Relaxed structures: Li2Ba2PSb

One point defect at a time was put into Li2Ba2PSb: P vacancy; Sb-on-P antisite; Sb vacancy. The perfect cell has 24 atoms. Its lattice was held, and the atoms relaxed.

Li2Ba2PSb (P-6m2), relaxed in r2SCAN (VASP):
{"group": "P-6m2", "cell": {"a": 4.719, "c": 8.967}, "sites": [["Ba", "2i", "2/3", "1/3", 0.2366], ["Li", "1a", 0, 0, 0], ["Li", "1d", "1/3", "2/3", 0.5], ["P", "1c", "1/3", "2/3", 0], ["Sb", "1b", 0, 0, 0.5]]}

Li2Ba2PSb (P-6m2), relaxed in PBEsol (VASP):
{"group": "P-6m2", "cell": {"a": 4.682, "c": 8.747}, "sites": [["Ba", "2i", "2/3", "1/3", 0.236], ["Li", "1a", 0, 0, 0], ["Li", "1d", "1/3", "2/3", 0.5], ["P", "1c", "1/3", "2/3", 0], ["Sb", "1b", 0, 0, 0.5]]}

A neutral P vacancy in Li2Ba2PSb (P-6m2), 24-atom cell, spin-polarized, relaxed in r2SCAN (VASP):
{"group": "P-6m2", "cell": {"a": 9.438, "c": 8.967}, "sites": [["Ba", "2g", 0, 0, 0.2497], ["Ba", "6n", 0.5021, 0.0041, 0.2365], ["Li", "1d", "1/3", "2/3", 0.5], ["Li", "1e", "2/3", "1/3", 0], ["Li", "3j", 0.1456, 0.2912, 0], ["Li", "3k", 0.3343, 0.1671, 0.5], ["P", "3j", 0.334, 0.167, 0], ["Sb", "1f", "2/3", "1/3", 0.5], ["Sb", "3k", 0.1679, 0.3359, 0.5]]}

A neutral P vacancy in Li2Ba2PSb (P-6m2), 24-atom cell, spin-polarized, relaxed in PBEsol (VASP) (doubtful):
{"group": "P-6m2", "cell": {"a": 9.363, "c": 8.747}, "sites": [["Ba", "2i", "2/3", "1/3", 0.2466], ["Ba", "6n", 0.1703, 0.3406, 0.2387], ["Li", "1b", 0, 0, 0.5], ["Li", "1c", "1/3", "2/3", 0], ["Li", "3j", 0.3653, 0.1826, 0], ["Li", "3k", 0.5003, 0.0005, 0.5], ["P", "3j", 0.0015, 0.5008, 0], ["Sb", "1d", "1/3", "2/3", 0.5], ["Sb", "3k", 0.3306, 0.1653, 0.5]]}

A neutral Sb-on-P antisite in Li2Ba2PSb (P-6m2), 24-atom cell, relaxed in r2SCAN (VASP):
{"group": "P-6m2", "cell": {"a": 9.438, "c": 8.967}, "sites": [["Ba", "2g", 0, 0, 0.2401], ["Ba", "6n", 0.5033, 0.0065, 0.2401], ["Li", "1d", "1/3", "2/3", 0.5], ["Li", "1e", "2/3", "1/3", 0], ["Li", "3j", 0.1584, 0.3168, 0], ["Li", "3k", 0.3316, 0.1658, 0.5], ["P", "3j", 0.3331, 0.1666, 0], ["Sb", "1c", "1/3", "2/3", 0], ["Sb", "1f", "2/3", "1/3", 0.5], ["Sb", "3k", 0.1666, 0.3331, 0.5]]}

A neutral Sb-on-P antisite in Li2Ba2PSb (P-6m2), 24-atom cell, relaxed in PBEsol (VASP):
{"group": "P-6m2", "cell": {"a": 9.363, "c": 8.747}, "sites": [["Ba", "2i", "2/3", "1/3", 0.2394], ["Ba", "6n", 0.1701, 0.3402, 0.2396], ["Li", "1b", 0, 0, 0.5], ["Li", "1c", "1/3", "2/3", 0], ["Li", "3j", 0.3493, 0.1746, 0], ["Li", "3k", 0.5009, 0.0018, 0.5], ["P", "3j", 0.5, 0, 0], ["Sb", "1a", 0, 0, 0], ["Sb", "1d", "1/3", "2/3", 0.5], ["Sb", "3k", 0.3334, 0.1667, 0.5]]}

A neutral Sb vacancy in Li2Ba2PSb (P-6m2), 24-atom cell, relaxed in r2SCAN (VASP):
{"group": "P-6m2", "cell": {"a": 9.438, "c": 8.967}, "sites": [["Ba", "2h", "1/3", "2/3", 0.2398], ["Ba", "6n", 0.34, 0.17, 0.2304], ["Li", "1a", 0, 0, 0], ["Li", "1f", "2/3", "1/3", 0.5], ["Li", "3j", 0.0087, 0.5044, 0], ["Li", "3k", 0.1618, 0.3237, 0.5], ["P", "1e", "2/3", "1/3", 0], ["P", "3j", 0.1662, 0.3324, 0], ["Sb", "3k", 0.5008, 0.0016, 0.5]]}

A neutral Sb vacancy in Li2Ba2PSb (P-6m2), 24-atom cell, relaxed in PBEsol (VASP):
{"group": "P-6m2", "cell": {"a": 9.363, "c": 8.747}, "sites": [["Ba", "2h", "1/3", "2/3", 0.2398], ["Ba", "6n", 0.34, 0.17, 0.2301], ["Li", "1a", 0, 0, 0], ["Li", "1f", "2/3", "1/3", 0.5], ["Li", "3j", 0.0079, 0.504, 0], ["Li", "3k", 0.1599, 0.3198, 0.5], ["P", "1e", "2/3", "1/3", 0], ["P", "3j", 0.166, 0.332, 0], ["Sb", "3k", 0.5006, 0.0011, 0.5]]}
